DyY2O4Cl (P4/mmm)

The starting structure is that of DyBi2O4Cl (P4/mmm), with Bi replaced by Y.

Method
We optimised the atoms and lattice with plane-wave PBE in VASP, keeping the symmetry. For comparison we relaxed it with the machine-learned potential SevenNet-0.

Computing times, on virtual CPUs of a shared server
Method | k-points | One run
PBE (VASP) | 10×10×5 | 9.6 min on 16 CPUs
SevenNet-0 | n/a | under 1 s on 1 CPU
One run is the wall time to compute the 8-atom cell from scratch, at fixed geometry with those k-points, plus any analysis of its bands, orbitals and charges, which differs between methods.

A machine-learned potential finds that this structure, once disturbed, distorts and gains at least 56 meV per atom. PBE: Without U the 4f levels lie too near the Fermi level. The spins were started parallel, and another order may lie lower.

Structure
The crystal is tetragonal, P4/mmm (No. 123), with a = 3.917 Å, c = 9.011 Å. Its sites are O 4i (0, 1/2, 0.155); Cl 1b (0, 0, 1/2); Y 2h (1/2, 1/2, 0.256); Dy 1a (0, 0, 0). Dy has 8 O at 2.41 Å; Y has 4 Cl at 3.53 and 4 O at 2.16 Å.

Properties
Property | Method and value
Band gap (eV) | PBE gives 0.30
Formation energy (eV/atom) | PBE gives −3.200, SevenNet-0 gives −3.280
Spin moment per atom (μB) | PBE gives 0.63
Volume per atom (Å³) | PBE gives 17.28, SevenNet-0 gives 17.13

In PBE the valence edge is mainly Dy f; the conduction edge is mainly Dy f.

Stability
At 0 K, SevenNet-0 finds it unstable against strain.